Relaxed structures: MoReS4

Sheets with different numbers of (100) layers were taken from layered MoReS4, stacked as in the bulk. Indices refer to the conventional cell of the ordered crystal (C2/m). On the hexagonal axes of the simpler crystal in which Mo and Re aren't told apart, (100) is of the type {0001}. Each sheet stands free in vacuum, and its atoms and in-plane lattice relaxed.

MoReS4 (C2/m), relaxed in rev-vdW-DF2 (VASP):
{"group": "C2/m", "cell": {"a": 25.18, "b": 3.133, "c": 5.486, "beta": 102.41}, "sites": [["Mo", "4i", 0.1252, 0, 0.4395], ["Re", "4i", 0.1249, 0.5, 0.9772], ["S", "4i", 0.0583, 0.5, 0.2261], ["S", "4i", 0.0631, 0, 0.7286], ["S", "4i", 0.187, 0, 0.8519], ["S", "4i", 0.1918, 0.5, 0.3569]]}

MoReS4 (C2/m), relaxed in optB88-vdW (CP2K):
{"group": "C2/m", "cell": {"a": 25.401, "b": 3.178, "c": 5.56, "beta": 102.43}, "sites": [["Mo", "4i", 0.1252, 0, 0.4402], ["Re", "4i", 0.1249, 0.5, 0.9783], ["S", "4i", 0.0591, 0.5, 0.2263], ["S", "4i", 0.064, 0, 0.7324], ["S", "4i", 0.1862, 0, 0.8535], ["S", "4i", 0.1911, 0.5, 0.3554]]}

A sheet of MoReS4 (C2/m), 1 layer, relaxed in r2SCAN+D3(BJ) (VASP):
6
Lattice="5.5415 0 0 0 3.1396 0 0 0 16.2819" pbc="T T F"
S 0.932 1.57 6.524
S 3.695 0 6.653
Mo 1.743 0 8.141
Re 4.744 1.57 8.141
S 3.695 0 9.628
S 0.932 1.57 9.757

A sheet of MoReS4 (C2/m), 1 layer, relaxed in rev-vdW-DF2 (VASP):
6
Lattice="5.5136 0 0 0 3.1131 0 0 0 16.2819" pbc="T T F"
S 0.93 1.557 6.488
S 3.671 0 6.631
Mo 1.729 0 8.141
Re 4.73 1.557 8.141
S 3.671 0 9.651
S 0.93 1.557 9.794

A sheet of MoReS4 (C2/m), 1 layer, relaxed in optB88-vdW (CP2K):
6
Lattice="5.5799 0 0 0 3.1611 0 0 0 16.2819" pbc="T T F"
S 0.932 1.581 6.494
S 3.726 0 6.633
Mo 1.752 0 8.141
Re 4.782 1.581 8.141
S 3.726 0 9.648
S 0.932 1.581 9.788

A sheet of MoReS4 (C2/m), 2 layers, relaxed in r2SCAN+D3(BJ) (VASP):
12
Lattice="5.5208 0 0 0 3.1433 0 0 0 22.4277" pbc="T T F"
S 0.93 1.572 6.525
S 3.685 0 6.65
Mo 1.743 0 8.139
Re 4.722 1.572 8.137
S 3.687 0 9.636
S 0.928 1.572 9.754
S 1.869 0 12.674
S 4.631 1.572 12.792
Re 3.597 0 14.29
Mo 1.055 1.572 14.288
S 4.633 1.572 15.778
S 1.867 0 15.903

A sheet of MoReS4 (C2/m), 2 layers, relaxed in rev-vdW-DF2 (VASP):
12
Lattice="5.4939 0 0 0 3.1287 0 0 0 22.4277" pbc="T T F"
S 0.93 1.564 6.494
S 3.666 0 6.625
Mo 1.736 0 8.136
Re 4.704 1.564 8.134
S 3.669 0 9.66
S 0.928 1.564 9.782
S 1.856 0 12.646
S 4.609 1.564 12.768
Re 3.574 0 14.294
Mo 1.048 1.564 14.291
S 4.612 1.564 15.803
S 1.854 0 15.934

A sheet of MoReS4 (C2/m), 2 layers, relaxed in optB88-vdW (CP2K):
12
Lattice="5.5661 0 0 0 3.1714 0 0 0 22.4277" pbc="T T F"
S 0.933 1.586 6.47
S 3.725 0 6.604
Mo 1.759 0 8.111
Re 4.766 1.586 8.11
S 3.727 0 9.629
S 0.932 1.586 9.754
S 1.888 0 12.674
S 4.66 1.586 12.798
Re 3.621 0 14.318
Mo 1.061 1.586 14.316
S 4.662 1.586 15.824
S 1.887 0 15.957
